Orthorhombic MgTiCdGa from first principles

This crystal was derived from MgTiZnGa (Pmmm) by replacing Zn by Cd.

Method
We optimised the atoms and lattice with plane-wave PBEsol in VASP, keeping the symmetry. We then ran the hybrid HSE06 (VASP) on the result. For comparison we relaxed it with the machine-learned potential PET-OMat-S and rMS-RPBEl (VASP).

Computing times, on virtual CPUs of a shared Intel Xeon server
Method | k-points | One run
PBEsol (VASP) | 10×10×9 | 89 s on 1 CPU
r2SCAN (VASP) | 10×10×9 | 3.8 min on 2 CPUs
rMS-RPBEl (VASP) | 10×10×9 | 2.8 min on 4 CPUs
HSE06 (VASP) | 10×10×8 | 18 min on 16 CPUs
PET-OMat-S | n/a | under 1 s on 1 CPU
One run is the wall time to compute the 4-atom cell from scratch, at fixed geometry with those k-points, plus any analysis of its bands, orbitals and charges, which differs between methods. HSE06 (VASP) takes its exact exchange from every second k-point along each axis.

The Fermi velocity is from interpolated bands, which at times puts it 10 to 20% too low. HSE06 tends to make a metal's bands too wide and its moments too large, so a GGA is often nearer to measurement. rMS-RPBEl is a regularised meta-GGA “made simple”, meant for molecules on metals. The density of states is a broadened average over interpolated bands, and can be 20% or more from the value at the Fermi level itself.

Structure
Orthorhombic, Pmmm (No. 47), with a = 3.939 Å, b = 4.080 Å, c = 4.334 Å
Mg 1a (0, 0, 0)
Ti 1g (0, 1/2, 1/2)
Cd 1f (1/2, 1/2, 0)
Ga 1d (1/2, 0, 1/2)

Properties
Property | Method and value
Formation energy (eV/atom) | PBEsol gives −0.207, PET-OMat-S gives −0.178, rMS-RPBEl gives −0.204
Volume per atom (Å³) | PBEsol gives 17.42, PET-OMat-S gives 18.15, rMS-RPBEl gives 18.10
Bulk modulus (GPa) | PBEsol gives 87, PET-OMat-S gives 77
Density of states at E_F (states/eV per atom) | PBEsol gives 0.48, HSE06 gives 0.32, rMS-RPBEl gives 0.49
Shear modulus (GPa) | PBEsol gives 52, PET-OMat-S gives 48
Debye temperature from elasticity (K) | PBEsol gives 375, PET-OMat-S gives 361
Highest phonon at Γ (cm⁻¹) | PBEsol gives 301, PET-OMat-S gives 282
Mean Fermi velocity (10⁵ m/s) | PBEsol gives 4.2, HSE06 gives 6.3, rMS-RPBEl gives 4.2

It has no band gap in PBEsol, and the states at the Fermi level are mainly Ti d. It has none in HSE06 either.

Stability
At 0 K, PBEsol finds no imaginary vibration at the zone centre.